Relaxed structures: K2PbHfTe4

Hydrostatic pressure was applied to K2PbHfTe4. The atoms and the lattice relaxed at each pressure.

K2PbHfTe4 (P2/m), relaxed in HSE06 (our DFT code):
{"group": "P2/m", "cell": {"a": 7.918, "b": 4.394, "c": 8.48, "beta": 106.47}, "sites": [["Hf", "1g", 0.5, 0, 0.5], ["K", "1a", 0, 0, 0], ["K", "1e", 0.5, 0.5, 0], ["Pb", "1f", 0, 0.5, 0.5], ["Te", "2m", 0.2667, 0, 0.7066], ["Te", "2n", 0.2905, 0.5, 0.3028]]}

K2PbHfTe4 (P2/m), relaxed in BLYP (VASP):
{"group": "P2/m", "cell": {"a": 8.156, "b": 4.541, "c": 8.665, "beta": 106.88}, "sites": [["Hf", "1g", 0.5, 0, 0.5], ["K", "1a", 0, 0, 0], ["K", "1e", 0.5, 0.5, 0], ["Pb", "1f", 0, 0.5, 0.5], ["Te", "2m", 0.27, 0, 0.706], ["Te", "2n", 0.2921, 0.5, 0.303]]}

K2PbHfTe4 (P2/m), relaxed in BEEF-vdW (VASP):
{"group": "P2/m", "cell": {"a": 8.028, "b": 4.451, "c": 8.563, "beta": 106.49}, "sites": [["Hf", "1g", 0.5, 0, 0.5], ["K", "1a", 0, 0, 0], ["K", "1e", 0.5, 0.5, 0], ["Pb", "1f", 0, 0.5, 0.5], ["Te", "2m", 0.2684, 0, 0.7073], ["Te", "2n", 0.2917, 0.5, 0.3028]]}

K2PbHfTe4 (P2/m), relaxed in r2SCAN+rVV10 (our DFT code):
{"group": "P2/m", "cell": {"a": 7.873, "b": 4.371, "c": 8.368, "beta": 106.54}, "sites": [["Hf", "1g", 0.5, 0, 0.5], ["K", "1a", 0, 0, 0], ["K", "1e", 0.5, 0.5, 0], ["Pb", "1f", 0, 0.5, 0.5], ["Te", "2m", 0.2662, 0, 0.7103], ["Te", "2n", 0.2885, 0.5, 0.2994]]}

K2PbHfTe4 (P2/m), at 0.5 GPa, relaxed in HSE06 (our DFT code):
{"group": "P2/m", "cell": {"a": 7.881, "b": 4.372, "c": 8.419, "beta": 106.46}, "sites": [["Hf", "1g", 0.5, 0, 0.5], ["K", "1a", 0, 0, 0], ["K", "1e", 0.5, 0.5, 0], ["Pb", "1f", 0, 0.5, 0.5], ["Te", "2m", 0.2664, 0, 0.7082], ["Te", "2n", 0.2895, 0.5, 0.3013]]}

K2PbHfTe4 (P2/m), at 0.5 GPa, relaxed in PBEsol (our DFT code):
{"group": "P2/m", "cell": {"a": 7.803, "b": 4.314, "c": 8.296, "beta": 106.41}, "sites": [["Hf", "1g", 0.5, 0, 0.5], ["K", "1a", 0, 0, 0], ["K", "1e", 0.5, 0.5, 0], ["Pb", "1f", 0, 0.5, 0.5], ["Te", "2m", 0.2657, 0, 0.71], ["Te", "2n", 0.2884, 0.5, 0.2999]]}

K2PbHfTe4 (P2/m), at 0.5 GPa, relaxed in r2SCAN (our DFT code):
{"group": "P2/m", "cell": {"a": 7.89, "b": 4.382, "c": 8.388, "beta": 106.57}, "sites": [["Hf", "1g", 0.5, 0, 0.5], ["K", "1a", 0, 0, 0], ["K", "1e", 0.5, 0.5, 0], ["Pb", "1f", 0, 0.5, 0.5], ["Te", "2m", 0.2665, 0, 0.7097], ["Te", "2n", 0.2889, 0.5, 0.2999]]}

K2PbHfTe4 (P2/m), at 0.5 GPa, relaxed in BLYP (VASP):
{"group": "P2/m", "cell": {"a": 8.109, "b": 4.514, "c": 8.59, "beta": 106.87}, "sites": [["Hf", "1g", 0.5, 0, 0.5], ["K", "1a", 0, 0, 0], ["K", "1e", 0.5, 0.5, 0], ["Pb", "1f", 0, 0.5, 0.5], ["Te", "2m", 0.2696, 0, 0.7078], ["Te", "2n", 0.291, 0.5, 0.3013]]}

K2PbHfTe4 (P2/m), at 0.5 GPa, relaxed in r2SCAN+rVV10 (our DFT code):
{"group": "P2/m", "cell": {"a": 7.84, "b": 4.351, "c": 8.313, "beta": 106.55}, "sites": [["Hf", "1g", 0.5, 0, 0.5], ["K", "1a", 0, 0, 0], ["K", "1e", 0.5, 0.5, 0], ["Pb", "1f", 0, 0.5, 0.5], ["Te", "2m", 0.266, 0, 0.7116], ["Te", "2n", 0.2876, 0.5, 0.2981]]}

K2PbHfTe4 (P2/m), at 1 GPa, relaxed in HSE06 (our DFT code):
{"group": "P2/m", "cell": {"a": 7.848, "b": 4.35, "c": 8.363, "beta": 106.45}, "sites": [["Hf", "1g", 0.5, 0, 0.5], ["K", "1a", 0, 0, 0], ["K", "1e", 0.5, 0.5, 0], ["Pb", "1f", 0, 0.5, 0.5], ["Te", "2m", 0.2662, 0, 0.7096], ["Te", "2n", 0.2886, 0.5, 0.2999]]}

K2PbHfTe4 (P2/m), at 1 GPa, relaxed in PBEsol (our DFT code):
{"group": "P2/m", "cell": {"a": 7.772, "b": 4.294, "c": 8.241, "beta": 106.4}, "sites": [["Hf", "1g", 0.5, 0, 0.5], ["K", "1a", 0, 0, 0], ["K", "1e", 0.5, 0.5, 0], ["Pb", "1f", 0, 0.5, 0.5], ["Te", "2m", 0.2655, 0, 0.7115], ["Te", "2n", 0.2876, 0.5, 0.2984]]}

K2PbHfTe4 (P2/m), at 1 GPa, relaxed in r2SCAN (our DFT code):
{"group": "P2/m", "cell": {"a": 7.858, "b": 4.362, "c": 8.333, "beta": 106.58}, "sites": [["Hf", "1g", 0.5, 0, 0.5], ["K", "1a", 0, 0, 0], ["K", "1e", 0.5, 0.5, 0], ["Pb", "1f", 0, 0.5, 0.5], ["Te", "2m", 0.2663, 0, 0.711], ["Te", "2n", 0.288, 0.5, 0.2985]]}

K2PbHfTe4 (P2/m), at 1 GPa, relaxed in BLYP (VASP):
{"group": "P2/m", "cell": {"a": 8.066, "b": 4.488, "c": 8.521, "beta": 106.86}, "sites": [["Hf", "1g", 0.5, 0, 0.5], ["K", "1a", 0, 0, 0], ["K", "1e", 0.5, 0.5, 0], ["Pb", "1f", 0, 0.5, 0.5], ["Te", "2m", 0.2691, 0, 0.7095], ["Te", "2n", 0.2901, 0.5, 0.2997]]}

K2PbHfTe4 (P2/m), at 1 GPa, relaxed in r2SCAN+rVV10 (our DFT code):
{"group": "P2/m", "cell": {"a": 7.811, "b": 4.331, "c": 8.261, "beta": 106.55}, "sites": [["Hf", "1g", 0.5, 0, 0.5], ["K", "1a", 0, 0, 0], ["K", "1e", 0.5, 0.5, 0], ["Pb", "1f", 0, 0.5, 0.5], ["Te", "2m", 0.2658, 0, 0.7129], ["Te", "2n", 0.2868, 0.5, 0.2968]]}

K2PbHfTe4 (P2/m), at 1.5 GPa, relaxed in HSE06 (our DFT code):
{"group": "P2/m", "cell": {"a": 7.817, "b": 4.33, "c": 8.311, "beta": 106.45}, "sites": [["Hf", "1g", 0.5, 0, 0.5], ["K", "1a", 0, 0, 0], ["K", "1e", 0.5, 0.5, 0], ["Pb", "1f", 0, 0.5, 0.5], ["Te", "2m", 0.2659, 0, 0.7109], ["Te", "2n", 0.2878, 0.5, 0.2986]]}

K2PbHfTe4 (P2/m), at 1.5 GPa, relaxed in PBEsol (our DFT code):
{"group": "P2/m", "cell": {"a": 7.744, "b": 4.275, "c": 8.191, "beta": 106.4}, "sites": [["Hf", "1g", 0.5, 0, 0.5], ["K", "1a", 0, 0, 0], ["K", "1e", 0.5, 0.5, 0], ["Pb", "1f", 0, 0.5, 0.5], ["Te", "2m", 0.2653, 0, 0.7128], ["Te", "2n", 0.2867, 0.5, 0.2971]]}

K2PbHfTe4 (P2/m), at 1.5 GPa, relaxed in r2SCAN (our DFT code):
{"group": "P2/m", "cell": {"a": 7.827, "b": 4.343, "c": 8.282, "beta": 106.58}, "sites": [["Hf", "1g", 0.5, 0, 0.5], ["K", "1a", 0, 0, 0], ["K", "1e", 0.5, 0.5, 0], ["Pb", "1f", 0, 0.5, 0.5], ["Te", "2m", 0.2661, 0, 0.7123], ["Te", "2n", 0.2872, 0.5, 0.2973]]}

K2PbHfTe4 (P2/m), at 1.5 GPa, relaxed in BLYP (VASP):
{"group": "P2/m", "cell": {"a": 8.026, "b": 4.465, "c": 8.459, "beta": 106.85}, "sites": [["Hf", "1g", 0.5, 0, 0.5], ["K", "1a", 0, 0, 0], ["K", "1e", 0.5, 0.5, 0], ["Pb", "1f", 0, 0.5, 0.5], ["Te", "2m", 0.2688, 0, 0.7111], ["Te", "2n", 0.2892, 0.5, 0.2983]]}

K2PbHfTe4 (P2/m), at 1.5 GPa, relaxed in r2SCAN+rVV10 (our DFT code):
{"group": "P2/m", "cell": {"a": 7.783, "b": 4.313, "c": 8.214, "beta": 106.55}, "sites": [["Hf", "1g", 0.5, 0, 0.5], ["K", "1a", 0, 0, 0], ["K", "1e", 0.5, 0.5, 0], ["Pb", "1f", 0, 0.5, 0.5], ["Te", "2m", 0.2656, 0, 0.714], ["Te", "2n", 0.286, 0.5, 0.2956]]}

K2PbHfTe4 (P2/m), at 2 GPa, relaxed in HSE06 (our DFT code):
{"group": "P2/m", "cell": {"a": 7.788, "b": 4.312, "c": 8.263, "beta": 106.44}, "sites": [["Hf", "1g", 0.5, 0, 0.5], ["K", "1a", 0, 0, 0], ["K", "1e", 0.5, 0.5, 0], ["Pb", "1f", 0, 0.5, 0.5], ["Te", "2m", 0.2657, 0, 0.7121], ["Te", "2n", 0.2871, 0.5, 0.2974]]}

K2PbHfTe4 (P2/m), at 2 GPa, relaxed in PBEsol (our DFT code):
{"group": "P2/m", "cell": {"a": 7.718, "b": 4.256, "c": 8.143, "beta": 106.4}, "sites": [["Hf", "1g", 0.5, 0, 0.5], ["K", "1a", 0, 0, 0], ["K", "1e", 0.5, 0.5, 0], ["Pb", "1f", 0, 0.5, 0.5], ["Te", "2m", 0.2652, 0, 0.714], ["Te", "2n", 0.286, 0.5, 0.2959]]}

K2PbHfTe4 (P2/m), at 2 GPa, relaxed in r2SCAN (our DFT code):
{"group": "P2/m", "cell": {"a": 7.8, "b": 4.325, "c": 8.235, "beta": 106.58}, "sites": [["Hf", "1g", 0.5, 0, 0.5], ["K", "1a", 0, 0, 0], ["K", "1e", 0.5, 0.5, 0], ["Pb", "1f", 0, 0.5, 0.5], ["Te", "2m", 0.2658, 0, 0.7134], ["Te", "2n", 0.2865, 0.5, 0.2961]]}

K2PbHfTe4 (P2/m), at 2 GPa, relaxed in BLYP (VASP):
{"group": "P2/m", "cell": {"a": 7.99, "b": 4.443, "c": 8.402, "beta": 106.84}, "sites": [["Hf", "1g", 0.5, 0, 0.5], ["K", "1a", 0, 0, 0], ["K", "1e", 0.5, 0.5, 0], ["Pb", "1f", 0, 0.5, 0.5], ["Te", "2m", 0.2684, 0, 0.7124], ["Te", "2n", 0.2884, 0.5, 0.297]]}

K2PbHfTe4 (P2/m), at 2 GPa, relaxed in BEEF-vdW (VASP):
{"group": "P2/m", "cell": {"a": 7.886, "b": 4.36, "c": 8.336, "beta": 106.45}, "sites": [["Hf", "1g", 0.5, 0, 0.5], ["K", "1a", 0, 0, 0], ["K", "1e", 0.5, 0.5, 0], ["Pb", "1f", 0, 0.5, 0.5], ["Te", "2m", 0.2672, 0, 0.7128], ["Te", "2n", 0.2882, 0.5, 0.2975]]}

K2PbHfTe4 (P2/m), at 2 GPa, relaxed in r2SCAN+rVV10 (our DFT code):
{"group": "P2/m", "cell": {"a": 7.758, "b": 4.296, "c": 8.169, "beta": 106.56}, "sites": [["Hf", "1g", 0.5, 0, 0.5], ["K", "1a", 0, 0, 0], ["K", "1e", 0.5, 0.5, 0], ["Pb", "1f", 0, 0.5, 0.5], ["Te", "2m", 0.2654, 0, 0.7151], ["Te", "2n", 0.2853, 0.5, 0.2945]]}
